Computed properties of BeSiSb2 (I-42d)

This crystal was modelled from BeSiP2 (I-42d) by replacing P by Sb.

Method
r2SCAN: meta-GGA DFT (VASP), gave the structure
G0W0@r2SCAN: many-body GW (VASP), at the r2SCAN geometry

Computing times, on virtual CPUs of a shared Intel Xeon server
Method | k-points | One run
r2SCAN (VASP) | 7×7×7 | not given
GLLB-SC (GPAW) | 7×7×7 | 6.2 min on 2 CPUs
MS-B86bl (VASP) | 7×7×7 | not given
r2SCAN50 (VASP) | 4×4×4 | not given
HSE06 (VASP) | 4×4×4 | not given
G0W0@r2SCAN (VASP) | 4×4×4 | not given
evGW0@r2SCAN (VASP) | 3×3×3 | not given
One run is the wall time to compute the 8-atom cell from scratch, at fixed geometry with those k-points, plus any analysis of its bands, orbitals and charges, which differs between methods.

The G0W0@r2SCAN gap is rough, as its basis and k-mesh aren't fully converged. Spin-orbit coupling is left out of the properties listed below, though the crystal holds Sb. The thermal expansion is from quasi-harmonic theory to first order, for the perfect crystal. Against 74 measured crystals, r2SCAN's mean coefficient was typically 10% off, and one time in ten 30% or more. PBEsol's was no worse, at 9% and 21%. The phonons were computed in supercells, with k-meshes of their own. The learned potential's expansion is only a rough guide: typically 10% off PBEsol's, and at times a third or more.

Properties
Property | Method and value
Band gap (eV) | r2SCAN gives 0.63, G0W0@r2SCAN gives 0.99
Formation energy (eV/atom) | r2SCAN gives 0.039
Volume per atom (Å³) | r2SCAN gives 24.69
Mean linear thermal expansion coefficient at 300 K (10⁻⁶/K) | r2SCAN gives 5.33

In r2SCAN the gap is indirect; the valence edge is mainly Sb p; the conduction edge is mainly Sb p and Si s. The self-consistent evGW0@r2SCAN in the program VASP gives a band gap of 1.02 eV. r2SCAN50 typically makes a semiconductor's gap 2.2 eV too wide. The hybrid r2SCAN50 in the program VASP disagrees on the band gap, giving 2.70 eV. LDA in the program Quantum ESPRESSO disagrees on the band gap, giving 0.30 eV.

Stability
At 0 K, r2SCAN finds no imaginary vibration at the zone centre. In r2SCAN it is unstable against its elements.

Structure
The crystal is tetragonal (I-42d). Its primitive cell in fractional coordinates:
a, b, c = 7.132, 7.132, 7.132 Å; α, β, γ = 131.81°, 131.81°, 70.54°
Be 0.75 0.25 0.5
Be 0 0 0
Si 0.25 0.75 0.5
Si 0.5 0.5 0
Sb 0.6464 0.625 0.5214
Sb 0.375 0.8964 0.0214
Sb 0.1036 0.125 0.4786
Sb 0.875 0.3536 0.9786